MoCrSe6 (Fm-3m)

MoCrSe6 was derived from MoCrS6 (Fm-3m; itself made from WTeO6 by substitution) by replacing S by Se.

The geometry is from PBE (VASP, 500 eV cutoff) under symmetry constraints. Values from the machine-learned potential PET-OMat-S follow a separate relaxation.

Computing times, on virtual CPUs of a shared server
Method | k-points | One run
PBE (VASP) | 8×8×8 | 4.5 min on 6 CPUs
PET-OMat-S | n/a | under 1 s on 1 CPU
One run is the wall time to compute the 8-atom cell from scratch, at fixed geometry with those k-points, plus any analysis of its bands, orbitals and charges, which differs between methods.

A machine-learned potential finds that this structure, once disturbed, distorts and gains at least 423 meV per atom. The density of states is a broadened average over interpolated bands, and can be 20% or more from the value at the Fermi level itself. The spins were started parallel, and another order may lie lower.

Method | Formation energy (eV/atom) | Spin moment per atom (μB) | Volume per atom (Å³) | Density of states at E_F (states/eV per atom)
PBE | 0.184 | 0.20 | 28.95 | 1.01
PET-OMat-S | 0.229 | n/a | 28.80 | n/a

It has no band gap in PBE, and the states at the Fermi level are mainly Se p and Cr d.

At 0 K, PET-OMat-S finds it unstable, with imaginary vibration at the zone centre (down to 182i cm⁻¹). In PBE it is unstable against its elements.

The crystal is cubic (Fm-3m). Its primitive cell in extended XYZ format, in Å:
8
Lattice="0 4.8743 4.8743 4.8743 0 4.8743 4.8743 4.8743 0" pbc="T T T"
Se 4.874 4.874 7.34
Se 4.874 4.874 2.408
Se 4.874 7.34 4.874
Se 2.408 4.874 4.874
Se 7.34 4.874 4.874
Se 4.874 2.408 4.874
Cr 0 0 0
Mo 4.874 4.874 4.874